Tetragonal MnCo2Ni from first principles

MnCo2Ni was derived from FeCo2Ni (P4/mmm; itself made from FePt2Ni by substitution) by replacing Fe by Mn.

Structure relaxed by PBEsol in the program VASP. Also run on that structure: LAK (VASP) and LDA (GPAW). Relaxed separately: the machine-learned potential MACE-MPA-0.

Computing times, on virtual CPUs of a shared Intel Xeon server
Method | k-points | One run
PBEsol (VASP) | 12×12×12 | not given
LDA (GPAW) | 12×12×12 | 10 min on 4 CPUs
LAK (VASP) | 12×12×12 | not given
MACE-MPA-0 | n/a | under 1 s on 1 CPU
One run is the wall time to compute the 4-atom cell from scratch, at fixed geometry with those k-points, plus any analysis of its bands, orbitals and charges, which differs between methods.

The formation energy's elemental references include antiferromagnetic fcc Mn. The Fermi velocity is from interpolated bands, which at times puts it 10 to 20% too low. The density of states is a broadened average over interpolated bands, and can be 20% or more from the value at the Fermi level itself. Bulk MnCo2Ni was computed with parallel spins. At its relaxed geometry under PBEsol, the lower of two antiparallel starts ends about 35 meV per magnetic atom higher, and no other order was tried.

The crystal is tetragonal (P4/mmm). Its primitive cell in extended XYZ format, in Å:
4
Lattice="3.4574 0 0 0 3.4574 0 0 0 3.4486" pbc="T T T"
Mn 0 0 0
Co 1.729 0 1.724
Co 0 1.729 1.724
Ni 1.729 1.729 0

Property | PBEsol | MACE-MPA-0 | LAK | LDA
Formation energy (eV/atom) | 0.019 | −0.018 | n/a | n/a
Spin moment per atom (μB) | 0.90 | n/a | 1.91 | 0.81
Volume per atom (Å³) | 10.31 | 11.37 | n/a | n/a
Bulk modulus (GPa) | n/a | 171 | n/a | n/a
Density of states at E_F (states/eV per atom) | 1.46 | n/a | 0.57 | 1.52
Mean Fermi velocity (10⁵ m/s) | 2.3 | n/a | 4.6 | 2.3

It has no band gap in PBEsol, and the states at the Fermi level are mainly Co d and Mn d.

At 0 K, MACE-MPA-0 finds no imaginary vibration in a supercell of 32 atoms.